Monoclinic Ra3Sr2CaSe3Te3 from first principles

This crystal was built from BaSrSeTe (R3m) by replacing Ba by Ra, then replacing 33.3% of the Sr by Ca in an ordered pattern.

Method
Structure relaxed by r2SCAN in our DFT code. Also run on that structure: the hybrid HSE06 (VASP). Relaxed separately: PBEsol (our DFT code).

Computing times, on virtual CPUs of a shared AMD EPYC server
Method | k-points | One run
r2SCAN (our DFT code) | 4×4×3 | 2 min on 2 CPUs
PBEsol (our DFT code) | 4×4×3 | 3 min on 1 CPU
r2SCAN+D3(BJ)-ATM (our DFT code) | 4×4×3 | 57 s on 2 CPUs
HSE06 (VASP) | 2×2×2 | not given
DD-r2SCANH (VASP) | 2×2×2 | not given
One run is the wall time to compute the 12-atom cell from scratch, at fixed geometry with those k-points, plus any analysis of its bands, orbitals and charges, which differs between methods. One run of DD-r2SCANH (VASP) leaves out the run for its permittivity.

Spin-orbit coupling is left out of the properties listed below, though the crystal holds Ra and Te.

Structure
The crystal is monoclinic (Cm). Its primitive cell in extended XYZ format, in Å:
12
Lattice="0.0005 8.2047 0.0004 7.1062 4.1028 0.0009 -2.3694 -1.368 -7.8071" pbc="T T T"
Se 4.737 2.791 -2.016
Se -0.048 2.707 -2.005
Se 2.417 6.809 -2.016
Ca 4.739 5.471 -3.682
Sr 0.002 5.465 -3.681
Sr 2.365 1.371 -3.681
Te 4.736 8.145 -5.535
Te -0.053 0.029 -5.536
Te 2.421 4.133 -5.542
Ra 0.005 8.189 -0.005
Ra 2.377 4.107 -0.003
Ra 4.727 8.217 -0.005

Properties
Property | Method and value
Band gap (eV) | r2SCAN gives 2.18, HSE06 gives 2.55, PBEsol gives 1.61
Formation energy (eV/atom) | r2SCAN gives −2.105, PBEsol gives −1.796
Volume per atom (Å³) | r2SCAN gives 37.93, PBEsol gives 36.28
Mean static permittivity | r2SCAN gives 11.9, PBEsol gives 13.1

In r2SCAN the gap is indirect; the valence edge is mainly Te p; the conduction edge is mainly Ra d and Sr d.

Stability
At 0 K, r2SCAN finds no imaginary vibration at the zone centre. Its r2SCAN energy of mixing from RaSrSeTe and RaCaSeTe in the R3m structure is +4 meV/atom.